Relaxed structures: ZrTa3C4

One point defect at a time was put into ZrTa3C4: C vacancy (next to 6 Ta); C vacancy (next to 4 Ta and 2 Zr); Ta vacancy. The perfect cell has 32 atoms. Its lattice was held, and the atoms relaxed.

A neutral C vacancy (next to 6 Ta) in ZrTa3C4 (Pm-3m), 32-atom cell, relaxed in PBEsol (Quantum ESPRESSO):
{"group": "Im-3m", "cell": {"a": 8.979}, "sites": [["C", "6b", 0, 0, 0.5], ["C", "24h", 0, 0.2485, 0.2485], ["Ta", "12d", 0, 0.25, 0.5], ["Ta", "12e", 0, 0, 0.2642], ["Zr", "8c", 0.25, 0.25, 0.25]]}

A neutral C vacancy (next to 4 Ta and 2 Zr) in ZrTa3C4 (Pm-3m), 32-atom cell, relaxed in PBEsol (Quantum ESPRESSO):
{"group": "I4/mmm", "cell": {"a": 8.979, "c": 8.979}, "sites": [["C", "2b", 0, 0, 0.5], ["C", "4c", 0, 0.5, 0], ["C", "8h", 0.2489, 0.2489, 0], ["C", "16n", 0, 0.249, 0.2477], ["Ta", "8f", 0.25, 0.25, 0.25], ["Ta", "8i", 0, 0.2645, 0], ["Ta", "8j", 0, 0.2495, 0.5], ["Zr", "4d", 0, 0.5, 0.25], ["Zr", "4e", 0, 0, 0.2525]]}

A neutral Ta vacancy in ZrTa3C4 (Pm-3m), 32-atom cell, relaxed in PBEsol (Quantum ESPRESSO):
{"group": "I4/mmm", "cell": {"a": 8.979, "c": 8.979}, "sites": [["C", "4d", 0, 0.5, 0.25], ["C", "4e", 0, 0, 0.2473], ["C", "8f", 0.25, 0.25, 0.25], ["C", "8i", 0, 0.2483, 0], ["C", "8j", 0, 0.2601, 0.5], ["Ta", "2a", 0, 0, 0], ["Ta", "4c", 0, 0.5, 0], ["Ta", "16n", 0, 0.2465, 0.2534], ["Zr", "8h", 0.2472, 0.2472, 0.5]]}
